Relaxed structures: Ta2O5

A uniaxial stress strained Ta2O5 along [001]. Positive strain is tensile. The atoms and the rest of the lattice relaxed, so that the only stress is the imposed one.

Ta2O5 (Cmmm), relaxed in PBE (Quantum ESPRESSO):
{"group": "Cmmm", "cell": {"a": 3.859, "b": 13.115, "c": 3.877}, "sites": [["O", "2a", 0, 0, 0], ["O", "4i", 0, 0.3151, 0], ["O", "4j", 0, 0.1484, 0.5], ["Ta", "4i", 0, 0.1455, 0]]}

Ta2O5 (Cmmm), -1.5% uniaxial strain along [001], relaxed in PBE (Quantum ESPRESSO):
{"group": "Cmmm", "cell": {"a": 3.866, "b": 13.118, "c": 3.819}, "sites": [["O", "2b", 0, 0.5, 0], ["O", "4i", 0, 0.1844, 0], ["O", "4j", 0, 0.3494, 0.5], ["Ta", "4i", 0, 0.3544, 0]]}

Ta2O5 (Cmmm), +1.5% uniaxial strain along [001], relaxed in PBE (Quantum ESPRESSO):
{"group": "Cmmm", "cell": {"a": 3.852, "b": 13.112, "c": 3.935}, "sites": [["O", "2b", 0, 0.5, 0], ["O", "4i", 0, 0.1852, 0], ["O", "4j", 0, 0.3526, 0.5], ["Ta", "4i", 0, 0.3546, 0]]}

Ta2O5 (Cmmm), +3% uniaxial strain along [001], relaxed in PBE (Quantum ESPRESSO):
{"group": "Cmmm", "cell": {"a": 3.846, "b": 13.108, "c": 3.993}, "sites": [["O", "2a", 0, 0, 0], ["O", "4i", 0, 0.3147, 0], ["O", "4j", 0, 0.1467, 0.5], ["Ta", "4i", 0, 0.1453, 0]]}

Ta2O5 (Cmmm), +3% uniaxial strain along [001], other dimensions held, relaxed in PBE (Quantum ESPRESSO):
{"group": "Cmmm", "cell": {"a": 3.858, "b": 13.119, "c": 3.993}, "sites": [["O", "2b", 0, 0.5, 0], ["O", "4i", 0, 0.1852, 0], ["O", "4j", 0, 0.3532, 0.5], ["Ta", "4i", 0, 0.3547, 0]]}
